Relaxed structures: Si3N4

A uniaxial stress strained Si3N4 along [111]. Positive strain is tensile. The atoms and the rest of the lattice relaxed, so that the only stress is the imposed one.

Si3N4 (Fd-3m), relaxed in r2SCAN (VASP):
{"group": "Fd-3m", "origin": 2, "cell": {"a": 7.731}, "sites": [["N", "32e", 0.0074, 0.0074, 0.7426], ["Si", "8a", 0.125, 0.125, 0.125], ["Si", "16d", 0, 0, 0.5]]}

Si3N4 (Fd-3m), relaxed in LAK (VASP):
{"group": "Fd-3m", "origin": 2, "cell": {"a": 7.74}, "sites": [["N", "32e", 0.0074, 0.0074, 0.7426], ["Si", "8a", 0.125, 0.125, 0.125], ["Si", "16d", 0, 0, 0.5]]}

Si3N4 (Fd-3m), +1.5% uniaxial strain along [111], relaxed in r2SCAN (VASP):
{"group": "R-3m", "cell": {"a": 5.46, "c": 13.592}, "sites": [["N", "6c", 0, 0, 0.2423], ["N", "18h", 0.0198, 0.5099, 0.7524], ["Si", "3a", 0, 0, 0], ["Si", "6c", 0, 0, 0.3746], ["Si", "9d", 0, 0.5, 0.5]]}

Si3N4 (Fd-3m), +1.5% uniaxial strain along [111], relaxed in PBEsol (VASP):
{"group": "R-3m", "cell": {"a": 5.47, "c": 13.619}, "sites": [["N", "6c", 0, 0, 0.2423], ["N", "18h", 0.0199, 0.51, 0.7524], ["Si", "3a", 0, 0, 0], ["Si", "6c", 0, 0, 0.3745], ["Si", "9d", 0, 0.5, 0.5]]}

Si3N4 (Fd-3m), +1.5% uniaxial strain along [111], relaxed in LAK (VASP):
{"group": "R-3m", "cell": {"a": 5.467, "c": 13.608}, "sites": [["N", "6c", 0, 0, 0.2577], ["N", "18h", 0.0197, 0.5099, 0.2524], ["Si", "3b", 0, 0, 0.5], ["Si", "6c", 0, 0, 0.1254], ["Si", "9e", 0, 0.5, 0]]}

Si3N4 (Fd-3m), +3% uniaxial strain along [111], relaxed in r2SCAN (VASP):
{"group": "R-3m", "cell": {"a": 5.454, "c": 13.793}, "sites": [["N", "6c", 0, 0, 0.2418], ["N", "18h", 0.0198, 0.5099, 0.7523], ["Si", "3a", 0, 0, 0], ["Si", "6c", 0, 0, 0.3743], ["Si", "9d", 0, 0.5, 0.5]]}

Si3N4 (Fd-3m), +3% uniaxial strain along [111], relaxed in PBEsol (VASP):
{"group": "R-3m", "cell": {"a": 5.463, "c": 13.82}, "sites": [["N", "6c", 0, 0, 0.2419], ["N", "18h", 0.02, 0.51, 0.7523], ["Si", "3a", 0, 0, 0], ["Si", "6c", 0, 0, 0.3741], ["Si", "9d", 0, 0.5, 0.5]]}

Si3N4 (Fd-3m), +3% uniaxial strain along [111], relaxed in LAK (VASP):
{"group": "R-3m", "cell": {"a": 5.462, "c": 13.809}, "sites": [["N", "6c", 0, 0, 0.2418], ["N", "18h", 0.0198, 0.5099, 0.7523], ["Si", "3a", 0, 0, 0], ["Si", "6c", 0, 0, 0.3744], ["Si", "9d", 0, 0.5, 0.5]]}

Si3N4 (Fd-3m), +4.5% uniaxial strain along [111], relaxed in r2SCAN (VASP):
{"group": "R-3m", "cell": {"a": 5.45, "c": 13.994}, "sites": [["N", "6c", 0, 0, 0.2412], ["N", "18h", 0.0198, 0.5099, 0.7522], ["Si", "3a", 0, 0, 0], ["Si", "6c", 0, 0, 0.3741], ["Si", "9d", 0, 0.5, 0.5]]}

Si3N4 (Fd-3m), +4.5% uniaxial strain along [111], relaxed in PBEsol (VASP):
{"group": "R-3m", "cell": {"a": 5.458, "c": 14.021}, "sites": [["N", "6c", 0, 0, 0.2413], ["N", "18h", 0.02, 0.51, 0.7522], ["Si", "3a", 0, 0, 0], ["Si", "6c", 0, 0, 0.3739], ["Si", "9d", 0, 0.5, 0.5]]}

Si3N4 (Fd-3m), +4.5% uniaxial strain along [111], relaxed in LAK (VASP):
{"group": "R-3m", "cell": {"a": 5.458, "c": 14.01}, "sites": [["N", "6c", 0, 0, 0.2589], ["N", "18h", 0.0197, 0.5099, 0.2522], ["Si", "3b", 0, 0, 0.5], ["Si", "6c", 0, 0, 0.1257], ["Si", "9e", 0, 0.5, 0]]}

Si3N4 (Fd-3m), +4.5% uniaxial strain along [111], other dimensions held, relaxed in r2SCAN (VASP):
{"group": "R-3m", "cell": {"a": 5.467, "c": 13.994}, "sites": [["N", "6c", 0, 0, 0.2588], ["N", "18h", 0.0199, 0.51, 0.2522], ["Si", "3b", 0, 0, 0.5], ["Si", "6c", 0, 0, 0.1258], ["Si", "9e", 0, 0.5, 0]]}

Si3N4 (Fd-3m), +4.5% uniaxial strain along [111], other dimensions held, relaxed in PBEsol (VASP):
{"group": "R-3m", "cell": {"a": 5.478, "c": 14.021}, "sites": [["N", "6c", 0, 0, 0.2587], ["N", "18h", 0.0201, 0.5101, 0.2523], ["Si", "3b", 0, 0, 0.5], ["Si", "6c", 0, 0, 0.126], ["Si", "9e", 0, 0.5, 0]]}

Si3N4 (Fd-3m), +4.5% uniaxial strain along [111], other dimensions held, relaxed in LAK (VASP):
{"group": "R-3m", "cell": {"a": 5.473, "c": 14.01}, "sites": [["N", "6c", 0, 0, 0.2589], ["N", "18h", 0.0198, 0.5099, 0.2522], ["Si", "3b", 0, 0, 0.5], ["Si", "6c", 0, 0, 0.1256], ["Si", "9e", 0, 0.5, 0]]}
